Relaxed structures: CsRbPb2Sn2O7

One point defect at a time was put into CsRbPb2Sn2O7: O vacancy (2-fold site); Sn vacancy (site 1 of 2); Sn interstitial. The perfect cell has 26 atoms. Its lattice was held, and the atoms relaxed.

A neutral O vacancy (2-fold site) in CsRbPb2Sn2O7 (P3), 26-atom cell, relaxed in PBEsol (VASP):
25
Lattice="6.1714 0 0 -3.0857 5.3446 0 0 0 17.3916" pbc="T T T"
Cs 0 3.563 0.929
O 1.562 0.905 2.088
O 4.607 0.9 2.088
O 3.089 3.539 2.088
Sn 0 0 2.895
Pb 3.086 1.782 3.394
Pb 0 3.563 5.328
Sn 0 0 5.821
O -0.333 1.795 6.59
O 1.698 4.159 6.59
O -1.365 4.735 6.59
Rb 3.086 1.782 7.854
Cs 0 3.563 9.27
O 1.575 0.949 10.396
O 4.562 0.889 10.396
O 3.12 3.506 10.396
Sn 0 0 11.063
Pb 3.086 1.782 11.764
O 0 0 13.037
Pb 0 3.563 14.337
Sn 0 0 15.015
O -0.417 1.816 15.634
O 1.721 4.075 15.634
O -1.304 4.798 15.634
Rb 3.086 1.782 16.91

A neutral Sn vacancy (site 1 of 2) in CsRbPb2Sn2O7 (P3), 26-atom cell, spin-polarized, relaxed in PBEsol (VASP):
25
Lattice="6.1714 0 0 -3.0857 5.3446 0 0 0 17.3916" pbc="T T T"
Cs 0 3.563 0.89
O 1.963 1.134 1.644
O 4.208 1.133 1.644
O 3.086 3.078 1.644
Pb 3.086 1.782 3.39
O 0 0 4.279
Pb 0 3.563 5.66
Sn 0 0 6.243
O -0.344 1.818 6.937
O 1.684 4.137 6.937
O -1.339 4.734 6.937
Rb 3.086 1.782 8.063
Cs 0 3.563 9.505
O 1.598 0.934 10.468
O 4.564 0.917 10.468
O 3.095 3.494 10.468
Sn 0 0 11.09
Pb 3.086 1.782 11.849
O 0 0 13.046
Pb 0 3.563 14.258
Sn 0 0 15.015
O -0.305 1.843 15.585
O 1.642 4.159 15.585
O -1.337 4.687 15.585
Rb 3.086 1.782 16.519

A neutral Sn interstitial in CsRbPb2Sn2O7 (P3), 26-atom cell, relaxed in PBEsol (VASP):
27
Lattice="6.1714 0 0 -3.0857 5.3446 0 0 0 17.3916" pbc="T T T"
Cs 0.01 3.001 0.895
O 1.519 0.366 1.495
O 4.512 0.274 1.744
O 3.123 2.934 1.766
Sn 3.096 4.803 2.348
Pb 2.931 1.145 3.037
O -2.865 5.101 4.316
Sn 5.042 1.765 5.35
Sn 1.772 3.548 5.371
Pb -1.526 5.218 6.151
O 1.333 5.339 6.351
O 3.53 3.129 6.46
O 0.507 1.97 6.672
Rb 3.815 1.423 8.544
Cs 0.675 3.105 9.507
O 2.119 0.565 10.566
O 5.066 0.199 10.702
O 3.914 3.014 10.849
Sn -2.46 4.895 11.335
Pb 3.633 1.194 12.094
O 0.799 0.051 13.221
Pb 0.176 2.995 14.301
Sn -2.745 4.881 15.1
O 2.066 3.5 15.303
O -0.161 1.323 15.714
O -1.022 4.203 15.722
Rb 3.237 1.293 16.765
